Relaxed structures: Cd2Sn2Se3S

In Cd2Sn2Se3S at 1 GPa, every Cd atom was replaced by Mg or Ge. Each began in the structure of Cd2Sn2Se3S, and the atoms and the lattice relaxed at 1 GPa within its symmetry.

Mg2Sn2Se3S (I4/mmm), at 1 GPa, relaxed in r2SCAN:
{"group": "I4/mmm", "cell": {"a": 5.731, "c": 11.313}, "sites": [["Mg", "4c", 0, 0.5, 0], ["S", "2b", 0, 0, 0.5], ["Se", "2a", 0, 0, 0], ["Se", "4d", 0, 0.5, 0.25], ["Sn", "4e", 0, 0, 0.2559]]}

Mg2Sn2Se3S (I4/mmm), at 1 GPa, relaxed in LDA:
{"group": "I4/mmm", "cell": {"a": 5.636, "c": 11.122}, "sites": [["Mg", "4c", 0, 0.5, 0], ["S", "2b", 0, 0, 0.5], ["Se", "2a", 0, 0, 0], ["Se", "4d", 0, 0.5, 0.25], ["Sn", "4e", 0, 0, 0.2558]]}

Ge2Sn2Se3S (I4/mmm), at 1 GPa, relaxed in r2SCAN:
{"group": "I4/mmm", "cell": {"a": 5.769, "c": 11.456}, "sites": [["Ge", "4c", 0, 0.5, 0], ["S", "2b", 0, 0, 0.5], ["Se", "2a", 0, 0, 0], ["Se", "4d", 0, 0.5, 0.25], ["Sn", "4e", 0, 0, 0.2568]]}

Ge2Sn2Se3S (I4/mmm), at 1 GPa, relaxed in LDA:
{"group": "I4/mmm", "cell": {"a": 5.658, "c": 11.251}, "sites": [["Ge", "4c", 0, 0.5, 0], ["S", "2b", 0, 0, 0.5], ["Se", "2a", 0, 0, 0], ["Se", "4d", 0, 0.5, 0.25], ["Sn", "4e", 0, 0, 0.2566]]}
